Relaxed structures: RhSnS

In RhSnS, one S atom in 12 was replaced by Se, Sb or Te. All runs used one cell of 36 atoms, in which the atoms and the lattice relaxed.

RhSnS (P-1), relaxed in r2SCAN:
{"group": "P-1", "cell": {"a": 6.209, "b": 6.233, "c": 6.264, "alpha": 68.07, "beta": 89.99, "gamma": 89.99}, "sites": [["Rh", "2i", 0.0128, 0.2024, 0.8054], ["Rh", "2i", 0.4873, 0.2023, 0.3056], ["S", "2i", 0.1312, 0.1498, 0.1814], ["S", "2i", 0.3689, 0.15, 0.6814], ["Sn", "2i", 0.1319, 0.6485, 0.6272], ["Sn", "2i", 0.368, 0.6484, 0.1272]]}

RhSnS (P-1), relaxed in PBEsol:
{"group": "P-1", "cell": {"a": 6.158, "b": 6.196, "c": 6.216, "alpha": 67.88, "beta": 89.99, "gamma": 89.99}, "sites": [["Rh", "2i", 0.0156, 0.2001, 0.8059], ["Rh", "2i", 0.4845, 0.2, 0.306], ["S", "2i", 0.1327, 0.1498, 0.1808], ["S", "2i", 0.3674, 0.1501, 0.6807], ["Sn", "2i", 0.1333, 0.6482, 0.6282], ["Sn", "2i", 0.3665, 0.6481, 0.1282]]}

RhSnS (P-1), relaxed in r2SCAN+rVV10:
{"group": "P-1", "cell": {"a": 6.189, "b": 6.21, "c": 6.239, "alpha": 68.02, "beta": 89.99, "gamma": 89.99}, "sites": [["Rh", "2i", 0.013, 0.2024, 0.8055], ["Rh", "2i", 0.487, 0.2023, 0.3057], ["S", "2i", 0.1314, 0.15, 0.182], ["S", "2i", 0.3687, 0.1503, 0.6819], ["Sn", "2i", 0.1322, 0.6484, 0.6273], ["Sn", "2i", 0.3676, 0.6483, 0.1272]]}

Se substituting for S in RhSnS (P-1), 1 in 12, relaxed in r2SCAN:
36
Lattice="6.2537 6.2297 -0.0108 2.3504 -6.2182 -5.822 -3.8853 6.2231 -5.8213" pbc="T T T"
Sn 0.43 2.227 -10.952
Rh -0.726 -0.085 -10.509
Rh 2.742 3.038 -9.876
S 4.903 3.937 -9.794
Sn 1.657 5.418 -9.485
Sn -0.828 0.819 -7.985
Sn 5.431 0.84 -7.999
S 2.171 2.309 -7.69
S 2.162 8.522 -7.675
Rh -1.924 3.175 -7.554
Rh 4.34 3.209 -7.61
Rh 1.548 0.091 -6.962
Rh 1.547 6.304 -6.959
S 3.721 -0.795 -6.89
S -2.529 5.401 -6.871
S 3.714 5.414 -6.881
Sn 0.455 -2.281 -6.56
Sn 0.459 3.937 -6.563
Sn 4.242 2.324 -5.098
Sn 4.259 8.512 -5.07
S 0.995 0.825 -4.774
S 7.244 0.827 -4.775
S 1.006 7.039 -4.768
Rh 3.179 -0.024 -4.714
Rh 3.166 6.148 -4.693
Se 2.574 -2.3 -3.982
Rh 0.372 3.034 -4.042
Rh 6.578 3.026 -4.046
S 2.535 3.938 -3.973
Sn 5.532 5.411 -3.657
Sn -0.711 5.4 -3.649
Sn 3.077 0.826 -2.185
S -0.179 2.302 -1.855
Rh 1.992 3.195 -1.789
Rh 5.448 6.313 -1.141
Sn 4.356 3.946 -0.747

Se substituting for S in RhSnS (P-1), 1 in 12, relaxed in PBEsol:
36
Lattice="6.2205 6.1827 -0.0251 2.3439 -6.1638 -5.77 -3.8492 6.174 -5.765" pbc="T T T"
Sn 0.452 2.202 -10.85
Rh -0.718 -0.096 -10.416
Rh 2.758 3.006 -9.79
S 4.892 3.926 -9.708
Sn 1.667 5.374 -9.41
Sn -0.81 0.822 -7.908
Sn 5.414 0.846 -7.931
S 2.173 2.283 -7.632
Rh 4.315 3.204 -7.553
S 2.166 8.446 -7.619
Rh -1.915 3.165 -7.484
Rh 1.565 0.111 -6.9
Rh 1.567 6.274 -6.898
S 3.712 -0.794 -6.833
S -2.5 5.35 -6.808
S 3.709 5.367 -6.825
Sn 0.462 -2.251 -6.504
Sn 0.468 3.917 -6.512
Sn 4.228 2.307 -5.055
Sn 4.248 8.439 -5.029
Rh 3.159 -0.03 -4.684
S 1 0.833 -4.736
S 7.21 0.836 -4.747
Rh 3.145 6.087 -4.662
S 1.012 6.996 -4.733
Rh 0.392 2.998 -4.005
Rh 6.562 2.99 -4.018
Se 2.57 -2.273 -3.945
S 2.529 3.924 -3.935
Sn -0.697 5.352 -3.623
Sn 5.511 5.366 -3.642
Sn 3.063 0.827 -2.168
S -0.173 2.272 -1.844
Rh 1.971 3.186 -1.779
Rh 5.435 6.283 -1.14
Sn 4.333 3.927 -0.757

Se substituting for S in RhSnS (P-1), 1 in 12, relaxed in r2SCAN+rVV10:
36
Lattice="6.2322 6.2141 -0.0127 2.3405 -6.199 -5.7923 -3.8687 6.206 -5.794" pbc="T T T"
Sn 0.43 2.223 -10.897
Rh -0.723 -0.084 -10.458
Rh 2.733 3.034 -9.828
S 4.891 3.93 -9.751
Sn 1.651 5.406 -9.441
Sn 5.413 0.84 -7.959
Sn -0.823 0.82 -7.945
S 2.158 2.301 -7.651
Rh 4.324 3.202 -7.574
S 2.152 8.498 -7.638
Rh -1.917 3.167 -7.518
S 3.714 -0.791 -6.862
Rh 1.543 0.091 -6.928
S 3.71 5.402 -6.854
Rh 1.544 6.289 -6.925
S -2.512 5.387 -6.845
Sn 0.453 -2.273 -6.529
Sn 0.457 3.929 -6.533
Sn 4.23 2.319 -5.072
Sn 4.248 8.49 -5.047
Rh 3.167 -0.022 -4.693
S 0.986 0.826 -4.747
S 7.212 0.829 -4.745
Rh 3.157 6.134 -4.672
S 0.999 7.022 -4.74
Se 2.57 -2.292 -3.964
Rh 0.373 3.029 -4.023
Rh 6.556 3.022 -4.027
S 2.533 3.932 -3.958
Sn -0.707 5.386 -3.634
Sn 5.512 5.398 -3.64
Sn 3.067 0.825 -2.175
S -0.182 2.292 -1.844
Rh 1.986 3.187 -1.782
Rh 5.429 6.298 -1.135
Sn 4.34 3.938 -0.747

Sb substituting for S in RhSnS (P-1), 1 in 12, relaxed in r2SCAN:
36
Lattice="6.2854 6.2744 -0.0105 2.3303 -6.2307 -5.8238 -3.8875 6.2498 -5.8527" pbc="T T T"
Sn 0.481 2.185 -11.036
Rh -0.75 -0.092 -10.541
Rh 2.761 3.068 -9.915
S 4.908 3.988 -9.811
Sn 1.668 5.472 -9.526
Sn -0.852 0.834 -8
Sn 5.436 0.872 -8.004
S 2.175 2.34 -7.728
S 2.158 8.573 -7.687
Rh 4.346 3.26 -7.636
Rh -1.966 3.177 -7.493
Rh 1.539 0.11 -6.99
Rh 1.553 6.334 -6.98
S 3.719 -0.771 -6.911
S -2.528 5.419 -6.891
S 3.723 5.458 -6.903
Sn 0.448 -2.28 -6.556
Sn 0.444 3.966 -6.613
Sn 4.239 2.411 -5.129
Sn 4.295 8.548 -5.03
Rh 3.189 0.056 -4.76
S 0.991 0.846 -4.796
S 7.252 0.86 -4.772
S 1.019 7.075 -4.79
Rh 3.179 6.188 -4.7
Rh 0.374 3.06 -4.061
Sb 2.609 -2.285 -3.968
Rh 6.539 3.037 -4.041
S 2.532 3.993 -3.987
Sn -0.712 5.428 -3.671
Sn 5.552 5.452 -3.655
Sn 3.1 0.839 -2.199
S -0.168 2.309 -1.875
Rh 2.007 3.212 -1.816
Rh 5.478 6.36 -1.144
Sn 4.369 3.981 -0.755

Sb substituting for S in RhSnS (P-1), 1 in 12, relaxed in PBEsol:
36
Lattice="6.2487 6.2295 -0.0152 2.3185 -6.1834 -5.7735 -3.8555 6.2001 -5.795" pbc="T T T"
Sn 0.5 2.144 -10.936
Rh -0.751 -0.109 -10.446
Rh 2.765 3.03 -9.822
S 4.888 3.968 -9.721
Sn 1.668 5.424 -9.447
Sn -0.842 0.833 -7.924
Sn 5.409 0.878 -7.931
S 2.169 2.311 -7.663
Rh 4.311 3.253 -7.573
S 2.15 8.495 -7.622
Rh -1.97 3.159 -7.42
S 3.701 -0.775 -6.851
Rh 1.549 0.129 -6.928
Rh 1.562 6.301 -6.914
S -2.507 5.364 -6.826
S 3.704 5.408 -6.838
Sn 0.445 3.942 -6.557
Sn 0.448 -2.251 -6.5
Sn 4.22 2.392 -5.076
Sn 4.276 8.473 -4.979
S 0.995 0.85 -4.755
Rh 3.172 0.056 -4.73
S 7.215 0.867 -4.737
Rh 3.152 6.124 -4.662
S 1.021 7.03 -4.748
Rh 0.391 3.018 -4.02
Rh 6.516 2.997 -4.002
Sb 2.61 -2.27 -3.935
S 2.518 3.974 -3.945
Sn -0.701 5.375 -3.642
Sn 5.529 5.406 -3.632
Sn 3.077 0.84 -2.18
S -0.165 2.283 -1.857
Rh 1.98 3.211 -1.798
Rh 5.462 6.335 -1.135
Sn 4.343 3.968 -0.755

Sb substituting for S in RhSnS (P-1), 1 in 12, relaxed in r2SCAN+rVV10:
36
Lattice="6.2628 6.2559 -0.0137 2.3242 -6.2117 -5.7996 -3.8688 6.2296 -5.8239" pbc="T T T"
Sn 0.489 2.172 -10.988
Rh -0.741 -0.094 -10.493
Rh 2.756 3.058 -9.871
S 4.899 3.976 -9.773
Sn 1.668 5.453 -9.485
Sn -0.845 0.833 -7.965
Sn 5.42 0.872 -7.971
S 2.168 2.33 -7.692
Rh 4.335 3.251 -7.605
S 2.151 8.545 -7.65
Rh -1.956 3.166 -7.46
Rh 1.537 0.111 -6.96
S 3.711 -0.77 -6.886
S -2.511 5.4 -6.862
S 3.716 5.44 -6.877
Rh 1.552 6.315 -6.949
Sn 0.446 3.955 -6.583
Sn 0.449 -2.271 -6.526
Sn 4.227 2.403 -5.107
Sn 4.282 8.519 -5.009
S 0.988 0.844 -4.771
S 7.226 0.86 -4.751
S 1.016 7.053 -4.765
Rh 3.183 0.057 -4.741
Rh 3.17 6.168 -4.681
Sb 2.607 -2.279 -3.955
Rh 0.376 3.048 -4.042
Rh 6.519 3.027 -4.024
S 2.527 3.983 -3.973
Sn -0.707 5.408 -3.654
Sn 5.535 5.434 -3.641
Sn 3.089 0.839 -2.191
S -0.169 2.301 -1.862
Rh 2 3.205 -1.809
Rh 5.459 6.344 -1.141
Sn 4.353 3.974 -0.754

Te substituting for S in RhSnS (P-1), 1 in 12, relaxed in r2SCAN:
36
Lattice="6.293 6.2703 -0.0264 2.3518 -6.2307 -5.8325 -3.8797 6.2479 -5.842" pbc="T T T"
Sn 0.541 2.157 -11.048
Rh -0.715 -0.087 -10.537
Rh 2.787 3.073 -9.92
S 4.939 3.982 -9.825
Sn 1.711 5.475 -9.524
Sn -0.833 0.82 -7.998
Sn 5.462 0.873 -8.025
S 2.192 2.337 -7.732
S 2.174 8.568 -7.698
Rh 4.367 3.251 -7.644
Rh -1.941 3.17 -7.513
Rh 1.558 0.106 -6.99
Rh 1.567 6.336 -6.986
S 3.746 -0.764 -6.927
S -2.522 5.423 -6.887
S 3.745 5.458 -6.904
Sn 0.449 -2.278 -6.581
Sn 0.471 3.964 -6.585
Sn 4.25 2.39 -5.134
Sn 4.304 8.551 -5.065
Rh 3.214 0.046 -4.753
S 1.002 0.849 -4.801
S 7.281 0.854 -4.796
S 1.036 7.073 -4.785
Rh 3.192 6.191 -4.712
Rh 6.56 3.049 -4.061
Rh 0.382 3.06 -4.054
Te 2.623 -2.307 -4
S 2.545 3.979 -3.987
Sn -0.697 5.426 -3.662
Sn 5.557 5.457 -3.676
Sn 3.105 0.839 -2.21
S -0.164 2.313 -1.866
Rh 2.017 3.208 -1.809
Rh 5.484 6.353 -1.159
Sn 4.38 3.983 -0.763

Te substituting for S in RhSnS (P-1), 1 in 12, relaxed in PBEsol:
36
Lattice="6.2578 6.2212 -0.028 2.3405 -6.182 -5.7785 -3.8518 6.1944 -5.7791" pbc="T T T"
Sn 0.552 2.116 -10.937
Rh -0.722 -0.106 -10.432
Rh 2.789 3.026 -9.818
S 4.917 3.956 -9.728
Sn 1.709 5.42 -9.437
Sn -0.828 0.816 -7.91
Sn 5.436 0.876 -7.942
S 2.184 2.309 -7.655
Rh 4.333 3.241 -7.572
S 2.168 8.485 -7.619
Rh -1.945 3.154 -7.437
S 3.728 -0.766 -6.861
Rh 1.566 0.124 -6.922
Rh 1.575 6.299 -6.912
S -2.504 5.364 -6.814
S 3.723 5.401 -6.834
Sn 0.45 -2.25 -6.522
Sn 0.47 3.938 -6.526
Sn 4.232 2.366 -5.077
Sn 4.283 8.473 -5.006
S 1.002 0.848 -4.755
S 7.242 0.857 -4.754
Rh 3.191 0.041 -4.718
Rh 3.168 6.122 -4.667
S 1.037 7.02 -4.737
Te 2.624 -2.295 -3.966
Rh 0.397 3.014 -4.011
Rh 6.539 3.003 -4.017
S 2.533 3.958 -3.948
Sn -0.689 5.368 -3.629
Sn 5.538 5.405 -3.647
Sn 3.085 0.839 -2.188
S -0.162 2.288 -1.843
Rh 1.991 3.207 -1.793
Rh 5.469 6.325 -1.144
Sn 4.356 3.965 -0.761

Te substituting for S in RhSnS (P-1), 1 in 12, relaxed in r2SCAN+rVV10:
36
Lattice="6.2646 6.2466 -0.0262 2.3456 -6.2118 -5.8088 -3.8612 6.2233 -5.8087" pbc="T T T"
Sn 0.544 2.14 -10.996
Rh -0.708 -0.095 -10.486
Rh 2.778 3.054 -9.868
S 4.927 3.962 -9.782
Sn 1.708 5.45 -9.478
Sn -0.829 0.812 -7.958
Sn 5.442 0.867 -7.989
S 2.181 2.324 -7.688
S 2.165 8.533 -7.653
Rh 4.351 3.236 -7.608
Rh -1.929 3.157 -7.478
Rh 1.553 0.105 -6.955
S 3.736 -0.767 -6.9
S -2.505 5.396 -6.853
S 3.731 5.429 -6.873
Rh 1.562 6.313 -6.949
Sn 0.452 -2.272 -6.55
Sn 0.473 3.948 -6.552
Sn 4.235 2.376 -5.107
Sn 4.283 8.517 -5.039
S 0.996 0.843 -4.773
S 7.249 0.852 -4.773
S 1.031 7.047 -4.755
Rh 3.203 0.042 -4.734
Rh 3.181 6.163 -4.689
Te 2.62 -2.305 -3.99
Rh 0.382 3.043 -4.033
Rh 6.534 3.033 -4.041
S 2.538 3.964 -3.976
Sn 5.537 5.433 -3.658
Sn -0.692 5.402 -3.64
Sn 3.09 0.836 -2.203
S -0.168 2.304 -1.849
Rh 2.008 3.201 -1.803
Rh 5.461 6.332 -1.15
Sn 4.361 3.969 -0.757
